Ti3Fe3Ir3In2Ga (Imm2)

Ti3Fe3Ir3In2Ga was built from TiFeIrGa (F-43m) by replacing 66.7% of the Ga by In in an ordered pattern.

The geometry is from r2SCAN (500 eV cutoff) under symmetry constraints. Values from the hybrid HSE06 and PBEsol follow a separate relaxation.

Computing times, on virtual CPUs of a shared AMD EPYC server
Method | k-points | One run
r2SCAN | 8×8×8 | 3.7 min on 1 CPU
PBEsol | 8×8×8 | 2.2 min on 1 CPU
r2SCAN+rVV10 | 8×8×8 | 84 s on 2 CPUs
HSE06 | 8×8×8 | 1.8 min on 16 CPUs
One run is the wall time to compute the 12-atom cell from scratch, at fixed geometry with those k-points, plus any analysis of its bands, orbitals and charges, which differs between methods.

The properties listed below are for a state with no moment on Fe. Spin-orbit coupling is left out of the properties listed below, though the crystal holds Ir. The density of states is a broadened average over interpolated bands, and can be 20% or more from the value at the Fermi level itself.

Property | r2SCAN | HSE06 | PBEsol
Band gap (eV) | 0.08 | 1.13 | 0.00
Formation energy (eV/atom) | −0.407 | −0.383 | −0.459
Volume per atom (Å³) | 14.24 | 14.19 | 14.01
Bulk modulus (GPa) | n/a | n/a | 219
Density of states within 0.4 eV of E_F (states/eV per atom) | n/a | n/a | 0.44

The machine-learned potential MACE-MPA-0 disagrees on the bulk modulus, giving 162 GPa.

At 0 K, r2SCAN finds no imaginary vibration at the zone centre. Its r2SCAN energy of mixing from TiFeIrGa and TiFeIrIn in the F-43m structure is +8 meV/atom.

The crystal is orthorhombic (Imm2). Its primitive cell in POSCAR format:
Ti3Fe3Ir3In2Ga
1.0
0 -3.0507 3.0507
-6.1196 0 0
-3.0598 -3.0504 -6.1011
Ti Fe In Ga Ir
3 3 2 1 3
Direct
0.9994 0.9999 0.9987
0.3333 0.6692 0.6667
0.6673 0.332 0.3346
0.4955 0.7608 0.991
0.8333 0.4047 0.6667
0.1711 0.0852 0.3423
0.6672 0.8332 0.3344
0.9995 0.5009 0.999
0.3333 0.1655 0.6667
0.8333 0.9297 0.6667
0.1717 0.5711 0.3434
0.495 0.2478 0.9899